Relaxed structures: Sc2HfGa

In Sc2HfGa, every Hf atom was replaced by Ti or Zr. Each began in the structure of Sc2HfGa, and the atoms and the lattice relaxed within its symmetry.

Sc2HfGa (P4/mmm), relaxed in optB86b-vdW (VASP):
{"group": "P4/mmm", "cell": {"a": 3.201, "c": 8.019}, "sites": [["Ga", "1d", 0.5, 0.5, 0.5], ["Hf", "1c", 0.5, 0.5, 0], ["Sc", "2g", 0, 0, 0.2722]]}

Sc2HfGa (P4/mmm), relaxed in SG4 (VASP):
{"group": "P4/mmm", "cell": {"a": 3.194, "c": 8.008}, "sites": [["Ga", "1d", 0.5, 0.5, 0.5], ["Hf", "1c", 0.5, 0.5, 0], ["Sc", "2g", 0, 0, 0.2729]]}

Sc2HfGa (P4/mmm), relaxed in HSEsol (our DFT code):
{"group": "P4/mmm", "cell": {"a": 3.216, "c": 7.955}, "sites": [["Ga", "1d", 0.5, 0.5, 0.5], ["Hf", "1c", 0.5, 0.5, 0], ["Sc", "2g", 0, 0, 0.2754]]}

Sc2HfGa (P4/mmm), relaxed in HSE06 (our DFT code):
{"group": "P4/mmm", "cell": {"a": 3.25, "c": 8.033}, "sites": [["Ga", "1d", 0.5, 0.5, 0.5], ["Hf", "1c", 0.5, 0.5, 0], ["Sc", "2g", 0, 0, 0.2754]]}

Sc2TiGa (P4/mmm), unstable to distortion according to a learned potential, relaxed in PBEsol (our DFT code):
{"group": "P4/mmm", "cell": {"a": 3.142, "c": 7.73}, "sites": [["Ga", "1d", 0.5, 0.5, 0.5], ["Sc", "2g", 0, 0, 0.2628], ["Ti", "1c", 0.5, 0.5, 0]]}

Sc2TiGa (P4/mmm), unstable to distortion according to a learned potential, relaxed in optB86b-vdW (VASP):
{"group": "P4/mmm", "cell": {"a": 3.158, "c": 7.747}, "sites": [["Ga", "1d", 0.5, 0.5, 0.5], ["Sc", "2g", 0, 0, 0.2623], ["Ti", "1c", 0.5, 0.5, 0]]}

Sc2TiGa (P4/mmm), unstable to distortion according to a learned potential, relaxed in r2SCAN+SOC (our DFT code):
{"group": "P4/mmm", "cell": {"a": 3.199, "c": 7.715}, "sites": [["Ga", "1d", 0.5, 0.5, 0.5], ["Sc", "2g", 0, 0, 0.2645], ["Ti", "1c", 0.5, 0.5, 0]]}

Sc2TiGa (P4/mmm), unstable to distortion according to a learned potential, relaxed in HSEsol (our DFT code):
{"group": "P4/mmm", "cell": {"a": 3.192, "c": 7.557}, "sites": [["Ga", "1d", 0.5, 0.5, 0.5], ["Sc", "2g", 0, 0, 0.2629], ["Ti", "1c", 0.5, 0.5, 0]]}

Sc2TiGa (P4/mmm), unstable to distortion according to a learned potential, relaxed in HSE06 (our DFT code):
{"group": "P4/mmm", "cell": {"a": 3.228, "c": 7.613}, "sites": [["Ga", "1d", 0.5, 0.5, 0.5], ["Sc", "2g", 0, 0, 0.2627], ["Ti", "1c", 0.5, 0.5, 0]]}

Sc2ZrGa (P4/mmm), relaxed in PBEsol (our DFT code):
{"group": "P4/mmm", "cell": {"a": 3.217, "c": 7.926}, "sites": [["Ga", "1d", 0.5, 0.5, 0.5], ["Sc", "2g", 0, 0, 0.276], ["Zr", "1c", 0.5, 0.5, 0]]}

Sc2ZrGa (P4/mmm), relaxed in optB86b-vdW (VASP):
{"group": "P4/mmm", "cell": {"a": 3.234, "c": 7.956}, "sites": [["Ga", "1d", 0.5, 0.5, 0.5], ["Sc", "2g", 0, 0, 0.2756], ["Zr", "1c", 0.5, 0.5, 0]]}

Sc2ZrGa (P4/mmm), relaxed in SG4 (VASP):
{"group": "P4/mmm", "cell": {"a": 3.226, "c": 7.949}, "sites": [["Ga", "1d", 0.5, 0.5, 0.5], ["Sc", "2g", 0, 0, 0.2763], ["Zr", "1c", 0.5, 0.5, 0]]}

Sc2ZrGa (P4/mmm), relaxed in r2SCAN+SOC (our DFT code):
{"group": "P4/mmm", "cell": {"a": 3.268, "c": 7.989}, "sites": [["Ga", "1d", 0.5, 0.5, 0.5], ["Sc", "2g", 0, 0, 0.2781], ["Zr", "1c", 0.5, 0.5, 0]]}

Sc2ZrGa (P4/mmm), relaxed in HSEsol (our DFT code):
{"group": "P4/mmm", "cell": {"a": 3.245, "c": 7.914}, "sites": [["Ga", "1d", 0.5, 0.5, 0.5], ["Sc", "2g", 0, 0, 0.2773], ["Zr", "1c", 0.5, 0.5, 0]]}

Sc2ZrGa (P4/mmm), relaxed in HSE06 (our DFT code):
{"group": "P4/mmm", "cell": {"a": 3.275, "c": 7.996}, "sites": [["Ga", "1d", 0.5, 0.5, 0.5], ["Sc", "2g", 0, 0, 0.2771], ["Zr", "1c", 0.5, 0.5, 0]]}

Sc2TiGa (P4/mmm), held on the lattice of Sc2HfGa, relaxed in r2SCAN (our DFT code):
{"group": "P4/mmm", "cell": {"a": 3.232, "c": 8.031}, "sites": [["Ga", "1d", 0.5, 0.5, 0.5], ["Sc", "2g", 0, 0, 0.265], ["Ti", "1c", 0.5, 0.5, 0]]}

Sc2TiGa (P4/mmm), held on the lattice of Sc2HfGa, relaxed in PBEsol (our DFT code):
{"group": "P4/mmm", "cell": {"a": 3.186, "c": 7.99}, "sites": [["Ga", "1d", 0.5, 0.5, 0.5], ["Sc", "2g", 0, 0, 0.2631], ["Ti", "1c", 0.5, 0.5, 0]]}

Sc2TiGa (P4/mmm), held on the lattice of Sc2HfGa, relaxed in optB86b-vdW (VASP):
{"group": "P4/mmm", "cell": {"a": 3.201, "c": 8.021}, "sites": [["Ga", "1d", 0.5, 0.5, 0.5], ["Sc", "2g", 0, 0, 0.2626], ["Ti", "1c", 0.5, 0.5, 0]]}

Sc2TiGa (P4/mmm), held on the lattice of Sc2HfGa, relaxed in r2SCAN+SOC (our DFT code):
{"group": "P4/mmm", "cell": {"a": 3.229, "c": 8.029}, "sites": [["Ga", "1d", 0.5, 0.5, 0.5], ["Sc", "2g", 0, 0, 0.265], ["Ti", "1c", 0.5, 0.5, 0]]}

Sc2TiGa (P4/mmm), held on the lattice of Sc2HfGa, relaxed in HSEsol (our DFT code):
{"group": "P4/mmm", "cell": {"a": 3.216, "c": 7.954}, "sites": [["Ga", "1d", 0.5, 0.5, 0.5], ["Sc", "2g", 0, 0, 0.263], ["Ti", "1c", 0.5, 0.5, 0]]}

Sc2TiGa (P4/mmm), held on the lattice of Sc2HfGa, relaxed in HSE06 (our DFT code):
{"group": "P4/mmm", "cell": {"a": 3.25, "c": 8.033}, "sites": [["Ga", "1d", 0.5, 0.5, 0.5], ["Sc", "2g", 0, 0, 0.2627], ["Ti", "1c", 0.5, 0.5, 0]]}
